Relaxed structures: LiBaBi

Films of LiBaBi with (11-20) faces were cut to different thicknesses. Each has the bulk's composition, and bare surfaces. The in-plane lattice was held at the bulk's, and all atoms relaxed.

The (11-20) surface of LiBaBi (P-6m2), 4.9 Å film, relaxed in PBEsol (GPAW):
6
Lattice="8.4216 0 0 0 4.7841 0 0 0 15.4281" pbc="T T F"
Li 0.974 2.392 6.177
Ba 4.674 0 6.515
Bi 6.985 2.392 7.29
Bi 2.774 2.392 8.139
Ba 0.463 0 8.913
Li 5.185 2.392 9.251

The (11-20) surface of LiBaBi (P-6m2), 7.3 Å film, relaxed in PBEsol (GPAW):
9
Lattice="8.4216 0 0 0 4.7841 0 0 0 17.8563" pbc="T T F"
Ba 4.507 0 6.539
Bi 6.922 2.392 6.502
Li 1.173 2.392 6.646
Ba 8.359 0 8.928
Bi 2.873 2.392 8.928
Li 5.671 2.392 8.928
Li 1.173 2.392 11.21
Ba 4.507 0 11.317
Bi 6.922 2.392 11.354

The (11-20) surface of LiBaBi (P-6m2), 9.7 Å film, relaxed in PBEsol (GPAW):
12
Lattice="8.4216 0 0 0 4.7841 0 0 0 20.2844" pbc="T T F"
Ba 4.519 0 6.554
Li 1.146 2.392 6.556
Bi 6.922 2.392 6.722
Bi 2.846 2.392 8.723
Ba 8.419 0 8.971
Li 5.624 2.392 9.111
Li 1.413 2.392 11.173
Ba 4.208 0 11.314
Bi 7.057 2.392 11.561
Bi 2.711 2.392 13.562
Ba 0.308 0 13.73
Li 5.357 2.392 13.728

The (11-20) surface of LiBaBi (P-6m2), 12.1 Å film, relaxed in PBEsol (GPAW):
15
Lattice="8.4216 0 0 0 4.7841 0 0 0 22.7125" pbc="T T F"
Ba 4.514 0 6.535
Li 1.156 2.392 6.61
Bi 6.918 2.392 6.593
Bi 2.843 2.392 8.833
Ba 8.391 0 8.93
Li 5.627 2.392 8.988
Ba 4.251 0 11.356
Li 1.411 2.392 11.356
Bi 7.022 2.392 11.356
Li 5.627 2.392 13.725
Ba 8.391 0 13.783
Bi 2.843 2.392 13.879
Li 1.156 2.392 16.103
Bi 6.918 2.392 16.119
Ba 4.514 0 16.177
